Relaxed structures: HfVO4

Films of HfVO4 were cut with (001) or (100) faces. Each has the bulk's composition, and bare surfaces. Indices refer to the conventional cell of the ordered crystal (Pmmm). On the tetragonal axes of the simpler crystal in which V and Hf aren't told apart, (001) is of the type {110} and (100) is of the type {001}. The in-plane lattice was held at the bulk's, and all atoms relaxed.

HfVO4 (Pmmm), spin-polarized, relaxed in PBEsol:
{"group": "Pmmm", "cell": {"a": 3.07, "b": 6.572, "c": 6.651}, "sites": [["Hf", "1f", 0.5, 0.5, 0], ["Hf", "1g", 0, 0.5, 0.5], ["O", "2o", 0.5, 0.1814, 0], ["O", "2p", 0.5, 0.2911, 0.5], ["O", "2q", 0, 0, 0.3066], ["O", "2r", 0, 0.5, 0.1971], ["V", "1a", 0, 0, 0], ["V", "1d", 0.5, 0, 0.5]]}

The (001) surface of HfVO4 (Pmmm), 10.0 Å film, spin-polarized, relaxed in r2SCAN:
18
Lattice="3.1145 0 0 0 6.5542 0 0 0 22.2705" pbc="T T F"
O 0 3.277 6.405
Hf 1.557 3.277 7.569
O 1.557 1.144 7.787
O 1.557 5.41 7.787
V 0 0 8.117
O 0 3.277 9.121
O 0 0 9.875
V 1.557 0 11.135
O 1.557 1.845 11.135
Hf 0 3.277 11.135
O 1.557 4.709 11.135
O 0 0 12.395
O 0 3.277 13.149
V 0 0 14.154
O 1.557 1.144 14.483
O 1.557 5.41 14.483
Hf 1.557 3.277 14.702
O 0 3.277 15.865

The (001) surface of HfVO4 (Pmmm), 10.0 Å film, spin-polarized, relaxed in PBEsol:
18
Lattice="3.0702 0 0 0 6.5722 0 0 0 22.2705" pbc="T T F"
O 0 3.286 6.393
Hf 1.535 3.286 7.582
O 1.535 1.142 7.791
O 1.535 5.431 7.791
V 0 0 8.115
O 0 3.286 9.115
O 0 0 9.868
V 1.535 0 11.135
O 1.535 1.857 11.135
Hf 0 3.286 11.135
O 1.535 4.715 11.135
O 0 0 12.403
O 0 3.286 13.156
V 0 0 14.156
O 1.535 1.142 14.48
O 1.535 5.431 14.48
Hf 1.535 3.286 14.689
O 0 3.286 15.877

The (100) surface of HfVO4 (Pmmm), 7.7 Å film, spin-polarized, relaxed in r2SCAN:
30
Lattice="6.5542 0 0 0 6.6201 0 0 0 19.1407" pbc="T T F"
O 3.277 1.361 6.319
O 3.277 5.259 6.319
Hf 3.277 3.31 6.548
O 0 1.819 6.737
O 0 4.801 6.737
V 0 0 6.913
Hf 3.277 0 7.811
V 0 3.31 7.974
O 1.94 3.31 7.962
O 4.614 3.31 7.962
O 1.267 0 8.175
O 5.287 0 8.175
V 0 0 9.57
O 3.277 1.294 9.57
O 0 2.077 9.57
Hf 3.277 3.31 9.57
O 0 4.544 9.57
O 3.277 5.326 9.57
O 1.267 0 10.966
O 5.287 0 10.966
V 0 3.31 11.166
O 1.94 3.31 11.179
O 4.614 3.31 11.179
Hf 3.277 0 11.329
V 0 0 12.228
O 0 1.819 12.404
O 0 4.801 12.404
Hf 3.277 3.31 12.593
O 3.277 1.361 12.821
O 3.277 5.259 12.821

The (100) surface of HfVO4 (Pmmm), 7.7 Å film, spin-polarized, relaxed in PBEsol:
30
Lattice="6.5722 0 0 0 6.6512 0 0 0 19.1407" pbc="T T F"
O 3.286 1.37 6.338
O 3.286 5.281 6.338
Hf 3.286 3.326 6.571
O 0 1.829 6.793
O 0 4.822 6.793
V 0 0 6.941
Hf 3.286 0 7.818
V 0 3.326 7.977
O 1.949 3.326 7.971
O 4.623 3.326 7.971
O 1.271 0 8.19
O 5.302 0 8.19
V 0 0 9.57
O 3.286 1.298 9.57
O 0 2.104 9.57
Hf 3.286 3.326 9.57
O 0 4.548 9.57
O 3.286 5.354 9.57
O 1.271 0 10.951
O 5.302 0 10.951
V 0 3.326 11.164
O 1.949 3.326 11.169
O 4.623 3.326 11.169
Hf 3.286 0 11.323
V 0 0 12.2
O 0 1.829 12.347
O 0 4.822 12.347
Hf 3.286 3.326 12.57
O 3.286 1.37 12.802
O 3.286 5.281 12.802
